Relaxed structures: HfSSe

Biaxial strain was applied to HfSSe in the (100) plane. Positive strain is tensile. Indices refer to the conventional cell of the ordered crystal (P2/m). On the hexagonal axes of the simpler crystal in which S and Se aren't told apart, (100) is of the type {0001}. The atoms and the rest of the lattice relaxed, so that the only stress is the imposed one.

HfSSe (P2/m), relaxed in PBE+D3(BJ) (VASP):
{"group": "P2/m", "cell": {"a": 5.957, "b": 3.657, "c": 6.32, "beta": 91.2}, "sites": [["Hf", "1a", 0, 0, 0], ["Hf", "1f", 0, 0.5, 0.5], ["S", "2m", 0.2383, 0, 0.6716], ["Se", "2n", 0.2722, 0.5, 0.1716]]}

HfSSe (P2/m), -3% biaxial strain in the (100) plane, relaxed in PBE+D3(BJ) (VASP):
{"group": "P2/m", "cell": {"a": 6.018, "b": 3.548, "c": 6.13, "beta": 91.14}, "sites": [["Hf", "1a", 0, 0, 0], ["Hf", "1f", 0, 0.5, 0.5], ["S", "2m", 0.2443, 0, 0.6715], ["Se", "2n", 0.277, 0.5, 0.1718]]}

HfSSe (P2/m), -1.5% biaxial strain in the (100) plane, relaxed in PBE+D3(BJ) (VASP):
{"group": "P2/m", "cell": {"a": 5.988, "b": 3.603, "c": 6.225, "beta": 91.15}, "sites": [["Hf", "1a", 0, 0, 0], ["Hf", "1f", 0, 0.5, 0.5], ["S", "2m", 0.2413, 0, 0.6715], ["Se", "2n", 0.2746, 0.5, 0.1716]]}

HfSSe (P2/m), +1.5% biaxial strain in the (100) plane, relaxed in PBE+D3(BJ) (VASP):
{"group": "P2/m", "cell": {"a": 5.921, "b": 3.712, "c": 6.415, "beta": 91.23}, "sites": [["Hf", "1a", 0, 0, 0], ["Hf", "1f", 0, 0.5, 0.5], ["S", "2m", 0.2353, 0, 0.6717], ["Se", "2n", 0.2699, 0.5, 0.1714]]}

HfSSe (P2/m), +3% biaxial strain in the (100) plane, relaxed in PBE+D3(BJ) (VASP):
{"group": "P2/m", "cell": {"a": 5.882, "b": 3.767, "c": 6.509, "beta": 91.26}, "sites": [["Hf", "1a", 0, 0, 0], ["Hf", "1f", 0, 0.5, 0.5], ["S", "2m", 0.2323, 0, 0.6718], ["Se", "2n", 0.2677, 0.5, 0.1713]]}

HfSSe (P2/m), +3% biaxial strain in the (100) plane, other dimensions held, relaxed in PBE+D3(BJ) (VASP):
{"group": "P2/m", "cell": {"a": 5.957, "b": 3.767, "c": 6.509, "beta": 91.23}, "sites": [["Hf", "1a", 0, 0, 0], ["Hf", "1f", 0, 0.5, 0.5], ["S", "2m", 0.2297, 0, 0.6718], ["Se", "2n", 0.2649, 0.5, 0.1711]]}
